Orthorhombic Y3Ag2 from first principles

This crystal was derived from Y3Cu2 (Cmmm) by replacing Cu by Ag.

Structure relaxed by r2SCAN in a DFT program. Relaxed separately: the hybrid HSE06.

Computing times, on virtual CPUs of a shared AMD EPYC server
Method | k-points | One run
r2SCAN | 9×9×10 | 78 s on 1 CPU
r2SCAN+SOC | 9×9×10 | 1.7 min on 2 CPUs
HSE06 | 7×7×8 | 62 s on 6 CPUs
One run is the wall time to compute the 5-atom cell from scratch, at fixed geometry with those k-points, plus any analysis of its bands, orbitals and charges, which differs between methods.

The plasma energy is the unscreened one, from the bands' slopes on the Fermi surface, which was sampled on a fine grid of its own, and not on the k-mesh. It is not the plasmon's energy, which is shifted by transitions between bands. Among metals that have been measured, Drude fits to optical data mostly come within 10% of such values for simple and noble metals. They are up to about 40% lower for transition metals and their compounds, and lower still for strongly correlated ones. The mean over directions is a root mean square. The product ρλ of resistivity and mean free path follows from the Fermi surface alone, which was sampled on a fine grid of its own, and not on the k-mesh. It assumes one mean free path λ for all electrons, and gives neither ρ nor λ by itself. The smaller it is, the less resistivity a thin film's or wire's surfaces add. As a guide to real films it is rough: among metals that have been measured, fits to resistivity against thickness match it for some, and are larger for most, at times tenfold. The mean over directions is a harmonic one. HSE06 tends to make a metal's bands too wide and its moments too large, so a GGA is often nearer to measurement.

The crystal is orthorhombic (Cmmm). Its primitive cell in POSCAR format:
Y3Ag2
1.0
2.4445 -7.2711 0
2.4445 7.2711 0
0 0 3.761
Ag Y
2 3
Direct
0.8001 0.1999 0
0.1999 0.8001 0
0 0 0
0.637 0.363 0.5
0.363 0.637 0.5

Property | r2SCAN | HSE06
Formation energy (eV/atom) | −0.213 | −0.214
Volume per atom (Å³) | 26.74 | 27.10
Drude plasma energy (mean over directions), in eV | 2.64 | n/a
Resistivity times mean free path, ρλ (mean over directions), in 10⁻¹⁶ Ω m² | 22.5 | n/a

It has no band gap in r2SCAN, and the states at the Fermi level are mainly Y d. It has none in HSE06 either.

At 0 K, PBEsol in a DFT program finds an imaginary vibration in a supercell of 180 atoms, which may only come from too few k-points.